Relaxed structures: MnFe2Al

In strained MnFe2Al, one Al atom in 8 was replaced by Ga, Cd or Pb. All runs used one cell of 32 atoms, in which the atoms and the lattice normal to the strained plane relaxed.

MnFe2Al (Immm), under +0.75% of biaxial strain in the (100) plane ({110} on the underlying cubic axes), spin-polarized, relaxed in PBEsol:
{"group": "Immm", "cell": {"a": 3.945, "b": 3.99, "c": 5.628}, "sites": [["Al", "2a", 0, 0, 0], ["Fe", "4j", 0, 0.5, 0.2496], ["Mn", "2c", 0, 0, 0.5]]}

Ga substituting for Al in MnFe2Al (Immm), under +0.75% of biaxial strain in the (100) plane ({110} on the underlying cubic axes), 1 in 8, spin-polarized, relaxed in PBEsol:
{"group": "Immm", "cell": {"a": 7.891, "b": 7.979, "c": 11.257}, "sites": [["Al", "2b", 0, 0.5, 0.5], ["Al", "2c", 0, 0, 0.5], ["Al", "2d", 0, 0.5, 0], ["Al", "8k", 0.25, 0.25, 0.25], ["Fe", "8l", 0, 0.2499, 0.3754], ["Fe", "8l", 0, 0.2503, 0.1248], ["Fe", "8m", 0.2497, 0.5, 0.3747], ["Fe", "8m", 0.2499, 0, 0.3749], ["Ga", "2a", 0, 0, 0], ["Mn", "4i", 0, 0, 0.2505], ["Mn", "4j", 0, 0.5, 0.25], ["Mn", "8n", 0.2496, 0.2496, 0.5]]}

Cd substituting for Al in MnFe2Al (Immm), under +0.75% of biaxial strain in the (100) plane ({110} on the underlying cubic axes), 1 in 8, spin-polarized, relaxed in PBEsol:
{"group": "Immm", "cell": {"a": 7.963, "b": 7.979, "c": 11.257}, "sites": [["Al", "2b", 0, 0.5, 0.5], ["Al", "2c", 0, 0, 0.5], ["Al", "2d", 0, 0.5, 0], ["Al", "8k", 0.25, 0.25, 0.25], ["Cd", "2a", 0, 0, 0], ["Fe", "8l", 0, 0.2478, 0.3762], ["Fe", "8l", 0, 0.2579, 0.129], ["Fe", "8m", 0.2421, 0.5, 0.3709], ["Fe", "8m", 0.2478, 0, 0.3762], ["Mn", "4i", 0, 0, 0.2514], ["Mn", "4j", 0, 0.5, 0.25], ["Mn", "8n", 0.2491, 0.249, 0.5]]}

Pb substituting for Al in MnFe2Al (Immm), under +0.75% of biaxial strain in the (100) plane ({110} on the underlying cubic axes), 1 in 8, spin-polarized, relaxed in PBEsol:
{"group": "Immm", "cell": {"a": 7.979, "b": 8.002, "c": 11.257}, "sites": [["Al", "2b", 0, 0.5, 0.5], ["Al", "2c", 0, 0, 0.5], ["Al", "2d", 0, 0.5, 0], ["Al", "8k", 0.25, 0.25, 0.25], ["Fe", "8l", 0, 0.2482, 0.3752], ["Fe", "8l", 0, 0.2597, 0.1302], ["Fe", "8m", 0.2403, 0.5, 0.3696], ["Fe", "8m", 0.2482, 0, 0.3752], ["Mn", "4i", 0, 0, 0.2547], ["Mn", "4j", 0, 0.5, 0.25], ["Mn", "8n", 0.2459, 0.2458, 0.5], ["Pb", "2a", 0, 0, 0]]}
